Relaxed structures: MgSiO3

In MgSiO3, one Mg atom in 8 was replaced by Co or Mo. All runs used one cell of 40 atoms, in which the atoms and the lattice relaxed.

Co substituting for Mg in MgSiO3 (R-3), 1 in 8, spin-polarized, relaxed in r2SCAN:
{"group": "R3", "cell": {"a": 9.463, "c": 13.593}, "sites": [["Co", "3a", 0, 0, 0.8622], ["Mg", "3a", 0, 0, 0.1405], ["Mg", "9b", 0.1668, 0.8331, 0.1931], ["Mg", "9b", 0.1679, 0.3359, 0.474], ["O", "9b", 0.0055, 0.3153, 0.0735], ["O", "9b", 0.0055, 0.8153, 0.0734], ["O", "9b", 0.0173, 0.8561, 0.7387], ["O", "9b", 0.0238, 0.6722, 0.5931], ["O", "9b", 0.0239, 0.1725, 0.5926], ["O", "9b", 0.1472, 0.4754, 0.5935], ["O", "9b", 0.1609, 0.018, 0.2601], ["O", "9b", 0.1722, 0.1493, 0.407], ["Si", "3a", 0, 0, 0.3424], ["Si", "3a", 0, 0, 0.6573], ["Si", "9b", 0.0001, 0.5001, 0.342], ["Si", "9b", 0.1664, 0.8322, 0.9916]]}

Co substituting for Mg in MgSiO3 (R-3), 1 in 8, spin-polarized, relaxed in PBEsol:
{"group": "R3", "cell": {"a": 9.487, "c": 13.615}, "sites": [["Co", "3a", 0, 0, 0.8617], ["Mg", "3a", 0, 0, 0.14], ["Mg", "9b", 0.1667, 0.8331, 0.1935], ["Mg", "9b", 0.1684, 0.3369, 0.4736], ["O", "9b", 0.0056, 0.8149, 0.0739], ["O", "9b", 0.0058, 0.3151, 0.0735], ["O", "9b", 0.0177, 0.8569, 0.739], ["O", "9b", 0.024, 0.6726, 0.5931], ["O", "9b", 0.0244, 0.173, 0.5923], ["O", "9b", 0.1485, 0.4768, 0.5934], ["O", "9b", 0.161, 0.0185, 0.2598], ["O", "9b", 0.1724, 0.1494, 0.4072], ["Si", "3a", 0, 0, 0.3424], ["Si", "3a", 0, 0, 0.6574], ["Si", "9b", 0.166, 0.8319, 0.9917], ["Si", "9b", 0.1667, 0.8332, 0.6752]]}

Co substituting for Mg in MgSiO3 (R-3), 1 in 8, spin-polarized, relaxed in HSE06:
{"group": "R3", "cell": {"a": 9.45, "c": 13.596}, "sites": [["Co", "3a", 0, 0, 0.8622], ["Mg", "3a", 0, 0, 0.1401], ["Mg", "9b", 0.1667, 0.8332, 0.1936], ["Mg", "9b", 0.1676, 0.3354, 0.4734], ["O", "9b", 0.0055, 0.3151, 0.0734], ["O", "9b", 0.0056, 0.8151, 0.0732], ["O", "9b", 0.0175, 0.8563, 0.7385], ["O", "9b", 0.024, 0.6721, 0.5933], ["O", "9b", 0.0241, 0.1725, 0.5928], ["O", "9b", 0.147, 0.475, 0.5938], ["O", "9b", 0.1609, 0.0182, 0.2603], ["O", "9b", 0.1723, 0.1489, 0.4068], ["Si", "3a", 0, 0, 0.342], ["Si", "3a", 0, 0, 0.6575], ["Si", "9b", 0.0001, 0.5001, 0.3416], ["Si", "9b", 0.1665, 0.8324, 0.992]]}

Mo substituting for Mg in MgSiO3 (R-3), 1 in 8, spin-polarized, relaxed in r2SCAN:
{"group": "R3", "cell": {"a": 9.479, "c": 13.782}, "sites": [["Mg", "3a", 0, 0, 0.1407], ["Mg", "9b", 0.0017, 0.5011, 0.8607], ["Mg", "9b", 0.1661, 0.8321, 0.4744], ["Mo", "3a", 0, 0, 0.8488], ["O", "9b", 0.0034, 0.3157, 0.0752], ["O", "9b", 0.0058, 0.8143, 0.075], ["O", "9b", 0.0137, 0.8526, 0.7328], ["O", "9b", 0.0242, 0.6711, 0.5945], ["O", "9b", 0.0244, 0.1732, 0.5899], ["O", "9b", 0.1459, 0.4745, 0.5989], ["O", "9b", 0.1607, 0.0178, 0.2618], ["O", "9b", 0.1722, 0.1482, 0.4072], ["Si", "3a", 0, 0, 0.3425], ["Si", "3a", 0, 0, 0.6494], ["Si", "9b", 0.1671, 0.8321, 0.994], ["Si", "9b", 0.1675, 0.3351, 0.6753]]}

Mo substituting for Mg in MgSiO3 (R-3), 1 in 8, spin-polarized, relaxed in PBEsol:
{"group": "R3", "cell": {"a": 9.502, "c": 13.796}, "sites": [["Mg", "3a", 0, 0, 0.14], ["Mg", "9b", 0.0018, 0.5013, 0.8611], ["Mg", "9b", 0.1664, 0.8319, 0.474], ["Mo", "3a", 0, 0, 0.8482], ["O", "9b", 0.0037, 0.3156, 0.075], ["O", "9b", 0.0058, 0.8136, 0.0755], ["O", "9b", 0.014, 0.8536, 0.7333], ["O", "9b", 0.0243, 0.6717, 0.5946], ["O", "9b", 0.025, 0.1739, 0.5897], ["O", "9b", 0.1477, 0.4765, 0.5985], ["O", "9b", 0.1608, 0.0184, 0.2615], ["O", "9b", 0.1722, 0.1482, 0.4075], ["Si", "3a", 0, 0, 0.3424], ["Si", "3a", 0, 0, 0.6496], ["Si", "9b", 0.1667, 0.832, 0.9941], ["Si", "9b", 0.1675, 0.3352, 0.6751]]}
